Relaxed structures: CeO2

Films of CeO2 with (111) faces were cut to different thicknesses. Each has the bulk's composition, and bare surfaces. The in-plane lattice was held at the bulk's, and all atoms relaxed.

The (111) surface of CeO2 (Fm-3m), 9.5 Å film, relaxed in PBE (VASP):
9
Lattice="3.8634 0 0 -1.9317 3.3458 0 0 0 20.8955" pbc="T T F"
O 0 0 6.546
Ce 1.932 1.115 7.314
O 0 2.231 8.107
O 1.932 1.115 9.646
Ce 0 2.231 10.448
O 0 0 11.25
O 0 2.231 12.789
Ce 0 0 13.582
O 1.932 1.115 14.349
